Crystal record: InGa3SbP3 (R3m)

This crystal was built from InSb (F-43m) by replacing 75% of the Sb by As in an ordered pattern, then replacing As by P, then replacing 75% of the In by Ga in an ordered pattern.

Method
The geometry is from LDA (VASP, 450 eV cutoff) under symmetry constraints. Single-point runs followed with the hybrid PBE0 (PySCF). Values from the machine-learned potential PET-OMat-S follow a separate relaxation.

Computing times, on virtual CPUs of a shared Intel Xeon (Granite Rapids) server
Method | k-points | One run
LDA (VASP) | 4×4×4 | not given
r2SCAN (our DFT code) | 4×4×4 | 24 s on 1 CPU
PBE0 (PySCF) | 2×2×2 | not given
PET-OMat-S | n/a | under 1 s on 1 CPU
One run is the wall time to compute the 8-atom cell from scratch, at fixed geometry with those k-points, plus any analysis of its bands, orbitals and charges, which differs between methods.

The formation energy's elemental references include orthorhombic P.

Structure
data_InGa3SbP3
_symmetry_space_group_name_H-M 'R3m'
_symmetry_Int_Tables_number 160
_cell_length_a 8.033
_cell_length_b 8.033
_cell_length_c 9.786
_cell_angle_alpha 90
_cell_angle_beta 90
_cell_angle_gamma 120
loop_
_atom_site_label
_atom_site_fract_x
_atom_site_fract_y
_atom_site_fract_z
Ga1 0.3495 0.1747 0.1628
In1 0 0 0.5143
P1 0.5071 0.0143 0.252
Sb1 0 0 0.2414

Properties
Method | Band gap (eV) | Formation energy (eV/atom) | Volume per atom (Å³) | Bulk modulus (GPa)
LDA | 0.31 | −0.229 | 22.79 | 74
PBE0 | 1.66 | n/a | n/a | n/a
PET-OMat-S | n/a | −0.243 | 24.40 | 59

In LDA the gap is nearly direct in this ordered cell; the valence edge is mainly P p and Sb p.

Stability
At 0 K, LDA finds no imaginary vibration at the zone centre. Its LDA energy of mixing from In4SbP3 and Ga4SbP3 in the P-43m structure is +18 meV/atom.